W3Ta5 (P2/m)

This crystal was built from W3Mo5 (P2/m; itself made from Mo by substitution) by replacing Mo by Ta.

r2SCAN: meta-GGA DFT (VASP), gave the structure
PBE: plane-wave DFT (Quantum ESPRESSO), relaxed for itself
PET-MAD-S 1.6: machine-learned potential, relaxed for itself
PW91: plane-wave DFT (GPAW), at the r2SCAN geometry

Computing times, on virtual CPUs of a shared server
Method | k-points | One run
r2SCAN (VASP) | 7×8×6 | not given
r2SCAN (GPAW) | 7×8×6 | 5.7 min on 8 CPUs
PBE (Quantum ESPRESSO) | 7×8×6 | not given
PW91 (GPAW) | 7×8×6 | 3.9 min on 8 CPUs
SCAN (GPAW) | 7×8×6 | 8.2 min on 8 CPUs
PET-MAD-S 1.6 | n/a | under 1 s on 1 CPU
One run is the wall time to compute the 8-atom cell from scratch, at fixed geometry with those k-points, plus any analysis of its bands, orbitals and charges, which differs between methods.

The density of states is a broadened average over interpolated bands, and can be 20% or more from the value at the Fermi level itself.

The crystal is monoclinic, P2/m (No. 10), with a = 5.412 Å, b = 4.576 Å, c = 5.640 Å, β = 100.1°. Its sites are Ta 2m (0.015, 0, 0.253), 2n (0.260, 1/2, 0.624), 1d (1/2, 0, 0); W 1g (1/2, 0, 1/2), 2n (0.241, 1/2, 0.119).

At 0 K, PET-MAD-S 1.6 finds no imaginary vibration in a supercell of 64 atoms.

Formation energy (eV/atom): r2SCAN gives −0.086, PBE gives −0.082, PET-MAD-S 1.6 gives −0.068
Volume per atom (Å³): r2SCAN gives 17.19, PBE gives 17.36, PET-MAD-S 1.6 gives 17.14
Bulk modulus (GPa): PET-MAD-S 1.6 gives 170
Density of states at E_F (states/eV per atom): r2SCAN gives 0.73, PBE gives 0.80, PW91 gives 0.79

It has no band gap in r2SCAN, and the states at the Fermi level are mainly Ta d and W d. The force field EAM disagrees on the bulk modulus, giving 229 GPa.